Relaxed structures: PtCu3

In PtCu3, a fraction x of the Pt atoms was replaced by Ni. Every composition used one cell of 16 atoms with 4 of these sites, and the atoms and the lattice relaxed.

NiPt3Cu12 (Im-3m), relaxed in PBEsol (VASP):
{"group": "Im-3m", "cell": {"a": 7.278}, "sites": [["Cu", "24h", 0, 0.2462, 0.2462], ["Ni", "2a", 0, 0, 0], ["Pt", "6b", 0, 0, 0.5]]}

NiPtCu6 (P4/mmm), relaxed in r2SCAN (VASP):
{"group": "P4/mmm", "cell": {"a": 5.149, "c": 3.587}, "sites": [["Cu", "2f", 0, 0.5, 0], ["Cu", "4k", 0.2415, 0.2415, 0.5], ["Ni", "1a", 0, 0, 0], ["Pt", "1c", 0.5, 0.5, 0]]}

NiPtCu6 (P4/mmm), relaxed in PBEsol (VASP):
{"group": "P4/mmm", "cell": {"a": 5.124, "c": 3.576}, "sites": [["Cu", "2f", 0, 0.5, 0], ["Cu", "4k", 0.242, 0.242, 0.5], ["Ni", "1a", 0, 0, 0], ["Pt", "1c", 0.5, 0.5, 0]]}

Ni3PtCu12 (Im-3m), relaxed in PBEsol (VASP):
{"group": "Im-3m", "cell": {"a": 7.146}, "sites": [["Cu", "24h", 0, 0.254, 0.254], ["Ni", "6b", 0, 0, 0.5], ["Pt", "2a", 0, 0, 0]]}

NiCu3 (Pm-3m), relaxed in r2SCAN (VASP):
{"group": "Pm-3m", "cell": {"a": 3.548}, "sites": [["Cu", "3c", 0, 0.5, 0.5], ["Ni", "1a", 0, 0, 0]]}
